Relaxed structures: MnCoNi2

Biaxial strain was applied to MnCoNi2 in the (001) plane. Positive strain is tensile. Indices refer to the conventional cell of the ordered crystal (Pmmm). On the tetragonal axes of the simpler crystal in which Mn and Co aren't told apart, (001) is of the type {100}. The atoms and the rest of the lattice relaxed, so that the only stress is the imposed one.

MnCoNi2 (Pmmm), -1.5% biaxial strain in the (001) plane, spin-polarized, relaxed in PBEsol (VASP):
{"group": "Pmmm", "cell": {"a": 2.425, "b": 3.451, "c": 4.99}, "sites": [["Co", "1a", 0, 0, 0], ["Mn", "1c", 0, 0, 0.5], ["Ni", "2t", 0.5, 0.5, 0.2445]]}

MnCoNi2 (Pmmm), -0.75% biaxial strain in the (001) plane, spin-polarized, relaxed in PBEsol (VASP):
{"group": "Pmmm", "cell": {"a": 2.444, "b": 3.477, "c": 4.964}, "sites": [["Co", "1a", 0, 0, 0], ["Mn", "1c", 0, 0, 0.5], ["Ni", "2t", 0.5, 0.5, 0.2445]]}

MnCoNi2 (Pmmm), +0.75% biaxial strain in the (001) plane, spin-polarized, relaxed in PBEsol (VASP):
{"group": "Pmmm", "cell": {"a": 2.481, "b": 3.529, "c": 4.919}, "sites": [["Co", "1a", 0, 0, 0], ["Mn", "1c", 0, 0, 0.5], ["Ni", "2t", 0.5, 0.5, 0.2447]]}

MnCoNi2 (Pmmm), +1.5% biaxial strain in the (001) plane, spin-polarized, relaxed in PBEsol (VASP):
{"group": "Pmmm", "cell": {"a": 2.499, "b": 3.556, "c": 4.899}, "sites": [["Co", "1a", 0, 0, 0], ["Mn", "1c", 0, 0, 0.5], ["Ni", "2t", 0.5, 0.5, 0.2447]]}

MnCoNi2 (Pmmm), +1.5% biaxial strain in the (001) plane, other dimensions held, spin-polarized, relaxed in PBEsol (VASP):
{"group": "Pmmm", "cell": {"a": 2.499, "b": 3.556, "c": 4.94}, "sites": [["Co", "1a", 0, 0, 0], ["Mn", "1c", 0, 0, 0.5], ["Ni", "2t", 0.5, 0.5, 0.2444]]}
